Relaxed structures: WMo2VS8

One point defect at a time was put into WMo2VS8: Mo vacancy (site 1 of 2); W-on-Mo antisite (site 1 of 2). The perfect cell has 24 atoms. Its lattice was held, and the atoms relaxed.

A neutral Mo vacancy (site 1 of 2) in WMo2VS8 (Cm), 24-atom cell, relaxed in PBE+D3(BJ):
23
Lattice="0 6.2993 0 1.1045 3.1496 -5.3476 -11.0841 -1.5748 -5.0792" pbc="T T T"
S -8.791 3.149 -9.255
S -8.792 6.299 -9.255
W -7.441 1.574 -8.039
W -7.445 4.724 -8.038
S -3.071 4.725 -7.152
S -3.058 7.875 -7.248
S -9.341 1.572 -6.576
S -9.343 4.726 -6.574
S -6.268 1.575 -5.946
S -6.269 4.723 -5.945
Mo -7.986 0 -5.372
Mo -7.989 3.149 -5.374
Mo -2.004 4.725 -4.995
S -3.672 3.163 -4.414
S -3.675 6.282 -4.412
S -0.693 3.174 -3.791
S -0.695 6.281 -3.794
S -6.827 0.002 -3.267
S -6.828 3.147 -3.269
V -2.536 3.191 -2.418
V -2.534 6.259 -2.418
S -1.24 4.725 -1.3
S -1.271 1.576 -1.205

A neutral W-on-Mo antisite (site 1 of 2) in WMo2VS8 (Cm), 24-atom cell, relaxed in PBE+D3(BJ):
24
Lattice="0 6.2993 0 1.1045 3.1496 -5.3476 -11.0841 -1.5748 -5.0792" pbc="T T T"
S -8.791 3.15 -9.252
S -8.791 6.299 -9.251
W -7.442 1.575 -8.036
W -7.442 4.724 -8.036
S -3.082 4.725 -7.185
S -3.085 7.874 -7.183
S -9.342 1.575 -6.573
S -9.342 4.724 -6.573
S -6.269 1.575 -5.943
S -6.269 4.724 -5.943
Mo -7.989 0 -5.371
Mo -7.989 3.15 -5.371
Mo -1.986 4.725 -5.069
W -1.986 7.874 -5.067
S -3.674 3.148 -4.442
S -3.674 6.301 -4.442
S -0.685 3.148 -3.824
S -0.685 6.301 -3.824
S -6.827 0 -3.265
S -6.827 3.15 -3.265
V -2.543 3.148 -2.375
V -2.543 6.301 -2.374
S -1.246 1.575 -1.231
S -1.244 4.725 -1.227
